Relaxed structures: TiOBr

Sheets with different numbers of (001) layers were taken from layered TiOBr, stacked as in the bulk. Each sheet stands free in vacuum, and its atoms and in-plane lattice relaxed.

TiOBr (Pmmn), relaxed in LDA (SIESTA):
{"group": "Pmmn", "origin": 2, "cell": {"a": 3.317, "b": 3.962, "c": 7.641}, "sites": [["Br", "2a", 0.25, 0.25, 0.6669], ["O", "2a", 0.25, 0.25, 0.0741], ["Ti", "2b", 0.25, 0.75, 0.0803]]}

A sheet of TiOBr (Pmmn), 1 layer, relaxed in LDA (SIESTA):
6
Lattice="3.9213 0 0 0 3.2973 0 0 0 18.1754" pbc="T T F"
Br 0 0 6.511
Ti 0 1.649 8.426
O 1.961 1.649 8.492
O 0 0 9.683
Ti 1.961 0 9.749
Br 1.961 1.649 11.664

A sheet of TiOBr (Pmmn), 2 layers, relaxed in LDA (SIESTA):
12
Lattice="3.925 0 0 0 3.2987 0 0 0 26.0607" pbc="T T F"
Br 0 0 6.597
Ti 0 1.649 8.512
O 1.962 1.649 8.576
O 0 0 9.766
Ti 1.962 0 9.828
Br 1.962 1.649 11.746
Br 0 0 14.315
Ti 0 1.649 16.232
O 1.962 1.649 16.295
O 0 0 17.485
Ti 1.962 0 17.549
Br 1.962 1.649 19.464
